Relaxed structures: Pd8SbTe2

The outermost plane of Te on both faces of a (100) film of Pd8SbTe2 was replaced by S or Se. The film has 11 atoms in its cell. They relaxed, at the in-plane lattice that an earlier step gave it.

A (100) film of Pd8SbTe2, about 7 Å thick (on the ordered crystal's own axes), relaxed in PBEsol (Quantum ESPRESSO):
11
Lattice="4.1023 0 0 0 6.255 0 0 0 18.6482" pbc="T T F"
Te 0 5.413 6.453
Pd 2.051 0.954 6.966
Pd 0 2.787 7.428
Pd 2.051 4.61 8.045
Pd 0 0.357 8.8
Sb 2.051 2.23 9.324
Pd 0 4.104 9.848
Pd 2.051 6.106 10.604
Pd 0 1.674 11.22
Pd 2.051 3.507 11.682
Te 0 5.302 12.195

A (100) film of Pd8SbTe2, about 7 Å thick (on the ordered crystal's own axes), relaxed in r2SCAN (VASP):
11
Lattice="4.1023 0 0 0 6.255 0 0 0 18.6482" pbc="T T F"
Te 0 5.439 6.428
Pd 2.051 0.971 6.928
Pd 0 2.805 7.394
Pd 2.051 4.616 8.016
Pd 0 0.37 8.791
Sb 2.051 2.23 9.324
Pd 0 4.09 9.857
Pd 2.051 6.1 10.632
Pd 0 1.656 11.254
Pd 2.051 3.49 11.72
Te 0 5.276 12.22

A (100) film of Pd8SbTe2, about 7 Å thick (on the ordered crystal's own axes), with S for the outermost Te, relaxed in PBEsol (Quantum ESPRESSO):
11
Lattice="4.1023 0 0 0 6.255 0 0 0 18.673" pbc="T T F"
S 0 5.206 6.876
Pd 2.051 1.004 7.058
Pd 0 2.85 7.532
Pd 2.051 4.641 7.977
Pd 0 0.303 8.741
Sb 2.051 2.23 9.337
Pd 0 4.157 9.932
Pd 2.051 6.075 10.697
Pd 0 1.611 11.141
Pd 2.051 3.456 11.615
S 0 5.51 11.797

A (100) film of Pd8SbTe2, about 7 Å thick (on the ordered crystal's own axes), with S for the outermost Te, relaxed in r2SCAN (VASP):
11
Lattice="4.1023 0 0 0 6.255 0 0 0 18.673" pbc="T T F"
S 0 5.255 6.833
Pd 2.051 1.022 7.026
Pd 0 2.857 7.497
Pd 2.051 4.639 7.944
Pd 0 0.322 8.75
Sb 2.051 2.23 9.337
Pd 0 4.138 9.923
Pd 2.051 6.077 10.729
Pd 0 1.604 11.176
Pd 2.051 3.439 11.647
S 0 5.46 11.84

A (100) film of Pd8SbTe2, about 7 Å thick (on the ordered crystal's own axes), with Se for the outermost Te, relaxed in PBEsol (Quantum ESPRESSO):
11
Lattice="4.1023 0 0 0 6.255 0 0 0 18.673" pbc="T T F"
Se 0 5.348 6.704
Pd 2.051 0.932 7.032
Pd 0 2.799 7.49
Pd 2.051 4.602 8.024
Pd 0 0.331 8.795
Sb 2.051 2.23 9.337
Pd 0 4.129 9.878
Pd 2.051 6.114 10.649
Pd 0 1.661 11.183
Pd 2.051 3.529 11.641
Se 0 5.367 11.969

A (100) film of Pd8SbTe2, about 7 Å thick (on the ordered crystal's own axes), with Se for the outermost Te, relaxed in r2SCAN (VASP):
11
Lattice="4.1023 0 0 0 6.255 0 0 0 18.673" pbc="T T F"
Se 0 5.397 6.648
Pd 2.051 0.954 6.995
Pd 0 2.808 7.457
Pd 2.051 4.601 8
Pd 0 0.347 8.795
Sb 2.051 2.23 9.337
Pd 0 4.114 9.878
Pd 2.051 6.114 10.673
Pd 0 1.653 11.216
Pd 2.051 3.507 11.678
Se 0 5.318 12.025
